Relaxed structures: WMo3Se2Te6

The amount of Al in WMo3Se2Te6 was varied, by putting it in place of one Mo atom (site 1 of 3) in cells of 36 and 24 atoms. In each cell the atoms and the lattice relaxed.

WMo3Se2Te6 (P3m1), relaxed in rVV10:
{"group": "P3m1", "cell": {"a": 3.535, "c": 27.971}, "sites": [["Mo", "1a", 0, 0, 0.3715], ["Mo", "1c", "2/3", "1/3", 0.1138], ["Mo", "1c", "2/3", "1/3", 0.6284], ["Se", "1a", 0, 0, 0.0561], ["Se", "1c", "2/3", "1/3", 0.9442], ["Te", "1a", 0, 0, 0.1803], ["Te", "1a", 0, 0, 0.5623], ["Te", "1a", 0, 0, 0.6945], ["Te", "1c", "2/3", "1/3", 0.3054], ["Te", "1c", "2/3", "1/3", 0.4376], ["Te", "1c", "2/3", "1/3", 0.8196], ["W", "1a", 0, 0, 0.8863]]}

Al substituting for Mo (site 1 of 3) in WMo3Se2Te6 (P3m1), 11.1% Al, relaxed in rVV10:
{"group": "P31m", "cell": {"a": 6.157, "c": 27.967}, "sites": [["Al", "1a", 0, 0, 0.904], ["Mo", "1a", 0, 0, 0.371], ["Mo", "2b", "1/3", "2/3", 0.371], ["Mo", "2b", "1/3", "2/3", 0.8844], ["Mo", "3c", 0, 0.6659, 0.6271], ["Se", "1a", 0, 0, 0.0563], ["Se", "2b", "1/3", "2/3", 0.0564], ["Se", "3c", 0, 0.6474, 0.945], ["Te", "1a", 0, 0, 0.1804], ["Te", "1a", 0, 0, 0.5615], ["Te", "1a", 0, 0, 0.6928], ["Te", "2b", "1/3", "2/3", 0.1804], ["Te", "2b", "1/3", "2/3", 0.5613], ["Te", "2b", "1/3", "2/3", 0.6932], ["Te", "3c", 0, 0.6667, 0.3052], ["Te", "3c", 0, 0.6667, 0.4369], ["Te", "3c", 0, 0.6704, 0.8187], ["W", "3c", 0, 0.6668, 0.1139]]}

Al substituting for Mo (site 1 of 3) in WMo3Se2Te6 (P3m1), 16.7% Al, relaxed in rVV10:
24
Lattice="3.5661 0 0 -1.7831 3.0777 0.0198 0 0.4027 55.8976" pbc="T T T"
Se 1.769 2.66 1.578
Al 1.769 0.601 2.875
Te -0.014 1.561 5.006
Te 1.769 1.248 8.685
Mo -0.014 0.213 10.517
Te 1.769 1.225 12.36
Te -0.014 0.202 15.814
Mo 1.769 1.216 17.661
Te -0.014 0.181 19.49
Te 1.769 1.226 22.984
W 3.552 0.191 24.835
Se 1.769 1.207 26.449
Se -0.014 0.279 29.546
Mo 1.769 1.295 31.154
Te 3.552 0.259 33.001
Te 1.769 1.29 36.499
Mo 1.769 3.332 38.349
Te 1.769 1.268 40.176
Te 1.769 3.295 43.666
Mo 1.769 1.229 45.491
Te 1.769 3.27 47.344
Te 1.769 1.13 50.821
W 1.769 3.17 52.689
Se 1.769 1.105 54.285
